Relaxed structures: YPt3P

Films of YPt3P with (100) faces were cut to different thicknesses. Each has the bulk's composition, and bare surfaces. Indices refer to the conventional cell of the ordered crystal (I4mm). The in-plane lattice was held at the bulk's, and all atoms relaxed.

The (100) surface of YPt3P (I4mm), 4.0 Å film, relaxed in r2SCAN (VASP):
10
Lattice="10.929 0 0 0 3.9822 0 0 0 14.9758" pbc="T T F"
Pt 1.875 0 5.43
P 0.864 1.991 5.728
Pt 2.923 1.991 7.007
Y 6.377 1.991 7.01
Pt 9.963 1.991 7.037
Pt 4.498 0 7.938
Y 0.912 0 7.966
Pt 8.388 0 7.969
P 6.328 0 9.248
Pt 7.34 1.991 9.546

The (100) surface of YPt3P (I4mm), 4.0 Å film, relaxed in PBEsol (VASP):
10
Lattice="10.8746 0 0 0 3.9516 0 0 0 14.9758" pbc="T T F"
Pt 1.902 0 5.472
P 0.849 1.976 5.744
Pt 2.912 1.976 7.033
Y 6.331 1.976 6.998
Pt 9.897 1.976 7.054
Pt 4.46 0 7.922
Pt 8.349 0 7.943
Y 0.894 0 7.978
P 6.286 0 9.232
Pt 7.339 1.976 9.503

The (100) surface of YPt3P (I4mm), 5.9 Å film, relaxed in r2SCAN (VASP):
15
Lattice="10.929 0 0 0 3.9822 0 0 0 16.9517" pbc="T T F"
P 1.337 1.991 6.374
Pt 7.911 0 6.47
Pt 10.017 1.991 6.515
Pt 2.419 0 6.631
Y 5.704 1.991 6.603
Pt 4.608 0 8.476
P 6.857 0 8.476
Y 10.863 0 8.476
Pt 2.666 1.991 8.476
Pt 8.09 1.991 8.476
Pt 2.419 0 10.321
Y 5.704 1.991 10.348
Pt 10.017 1.991 10.437
Pt 7.911 0 10.481
P 1.337 1.991 10.578

The (100) surface of YPt3P (I4mm), 5.9 Å film, relaxed in PBEsol (VASP):
15
Lattice="10.8746 0 0 0 3.9516 0 0 0 16.9517" pbc="T T F"
P 1.325 1.976 6.38
Pt 9.957 1.976 6.474
Pt 2.466 0 6.612
Pt 8.069 0 6.592
Y 5.559 1.976 6.662
Pt 4.528 0 8.476
P 6.772 0 8.476
Y 10.79 0 8.476
Pt 2.608 1.976 8.476
Pt 7.974 1.976 8.476
Pt 2.466 0 10.339
Y 5.559 1.976 10.29
Pt 8.069 0 10.36
Pt 9.957 1.976 10.478
P 1.325 1.976 10.571

The (100) surface of YPt3P (I4mm), 7.9 Å film, relaxed in r2SCAN (VASP):
20
Lattice="10.929 0 0 0 3.9822 0 0 0 18.9275" pbc="T T F"
P 1.296 1.991 6.181
Pt 10.002 1.991 6.431
Pt 2.356 0 6.496
Y 5.813 1.991 6.673
Pt 8.149 0 6.753
Pt 4.561 0 8.267
Y 10.825 0 8.343
Pt 2.589 1.991 8.33
P 6.779 0 8.645
Pt 8.026 1.991 8.649
Pt 2.562 0 10.279
P 1.314 1.991 10.283
Pt 8.054 0 10.598
Y 5.361 1.991 10.584
Pt 10.025 1.991 10.66
Pt 2.685 1.991 12.174
Y 0.348 0 12.255
Pt 7.821 1.991 12.432
Pt 4.538 0 12.496
P 6.761 0 12.746

The (100) surface of YPt3P (I4mm), 7.9 Å film, relaxed in PBEsol (VASP):
20
Lattice="10.8746 0 0 0 3.9516 0 0 0 18.9275" pbc="T T F"
P 1.284 1.976 6.201
Pt 2.371 0 6.51
Pt 9.938 1.976 6.456
Y 5.756 1.976 6.707
Pt 8.127 0 6.78
Pt 4.522 0 8.291
Pt 2.584 1.976 8.336
Y 10.781 0 8.358
Pt 7.995 1.976 8.647
P 6.736 0 8.653
Pt 2.558 0 10.28
P 1.299 1.976 10.274
Pt 8.021 0 10.592
Y 5.344 1.976 10.57
Pt 9.96 1.976 10.636
Pt 2.689 1.976 12.147
Y 0.319 0 12.22
Pt 7.809 1.976 12.418
Pt 4.501 0 12.472
P 6.721 0 12.727
